Relaxed structures: Cu3SbS4

In Cu3SbS4, one Cu atom in 12 was replaced by Mg, Zn or Pt. All runs used one cell of 32 atoms, in which the atoms and the lattice relaxed.

Mg substituting for Cu in Cu3SbS4 (P-43m), 1 in 12, relaxed in r2SCAN (VASP):
{"group": "I-42m", "cell": {"a": 10.839, "c": 10.787}, "sites": [["Cu", "2a", 0, 0, 0], ["Cu", "4c", 0, 0.5, 0], ["Cu", "16j", 0.0028, 0.2529, 0.2486], ["Mg", "2b", 0, 0, 0.5], ["S", "8i", 0.1172, 0.1172, 0.1328], ["S", "8i", 0.1261, 0.1261, 0.638], ["S", "16j", 0.1163, 0.3831, 0.8679], ["Sb", "8i", 0.2456, 0.2456, 0.9965]]}

Mg substituting for Cu in Cu3SbS4 (P-43m), 1 in 12, relaxed in PBEsol (VASP):
{"group": "I-42m", "cell": {"a": 10.772, "c": 10.709}, "sites": [["Cu", "2a", 0, 0, 0], ["Cu", "4c", 0, 0.5, 0], ["Cu", "16j", 0.003, 0.2529, 0.2485], ["Mg", "2b", 0, 0, 0.5], ["S", "8i", 0.1156, 0.1156, 0.1345], ["S", "8i", 0.1261, 0.1261, 0.6408], ["S", "16j", 0.1145, 0.3848, 0.8664], ["Sb", "8i", 0.2453, 0.2453, 0.9962]]}

Zn substituting for Cu in Cu3SbS4 (P-43m), 1 in 12, relaxed in r2SCAN (VASP):
{"group": "I-42m", "cell": {"a": 10.786, "c": 10.794}, "sites": [["Cu", "2a", 0, 0, 0], ["Cu", "4c", 0, 0.5, 0], ["Cu", "16j", 0.0025, 0.2511, 0.2494], ["S", "8i", 0.1181, 0.1181, 0.1315], ["S", "8i", 0.1203, 0.1203, 0.6351], ["S", "16j", 0.1164, 0.3824, 0.8672], ["Sb", "8i", 0.2478, 0.2478, 0.9964], ["Zn", "2b", 0, 0, 0.5]]}

Zn substituting for Cu in Cu3SbS4 (P-43m), 1 in 12, relaxed in PBEsol (VASP):
{"group": "I-42m", "cell": {"a": 10.717, "c": 10.712}, "sites": [["Cu", "2a", 0, 0, 0], ["Cu", "4c", 0, 0.5, 0], ["Cu", "16j", 0.0024, 0.2511, 0.2495], ["S", "8i", 0.1164, 0.1164, 0.1332], ["S", "8i", 0.1195, 0.1195, 0.637], ["S", "16j", 0.1147, 0.384, 0.8657], ["Sb", "8i", 0.2476, 0.2476, 0.9964], ["Zn", "2b", 0, 0, 0.5]]}

Pt substituting for Cu in Cu3SbS4 (P-43m), 1 in 12, relaxed in r2SCAN (VASP):
{"group": "I-42m", "cell": {"a": 10.839, "c": 10.67}, "sites": [["Cu", "2a", 0, 0, 0], ["Cu", "4c", 0, 0.5, 0], ["Cu", "16j", 0.0018, 0.2503, 0.7495], ["Pt", "2b", 0, 0, 0.5], ["S", "8i", 0.1148, 0.1148, 0.135], ["S", "8i", 0.1207, 0.1207, 0.6328], ["S", "16j", 0.118, 0.3815, 0.3684], ["Sb", "8i", 0.2461, 0.2461, 0.0018]]}

Pt substituting for Cu in Cu3SbS4 (P-43m), 1 in 12, relaxed in PBEsol (VASP):
{"group": "I-42m", "cell": {"a": 10.736, "c": 10.675}, "sites": [["Cu", "2a", 0, 0, 0], ["Cu", "4c", 0, 0.5, 0], ["Cu", "16j", 0.0006, 0.2506, 0.7519], ["Pt", "2b", 0, 0, 0.5], ["S", "8i", 0.1146, 0.1146, 0.1341], ["S", "8i", 0.1174, 0.1174, 0.6384], ["S", "16j", 0.1155, 0.3827, 0.3669], ["Sb", "8i", 0.2487, 0.2487, 0.0016]]}
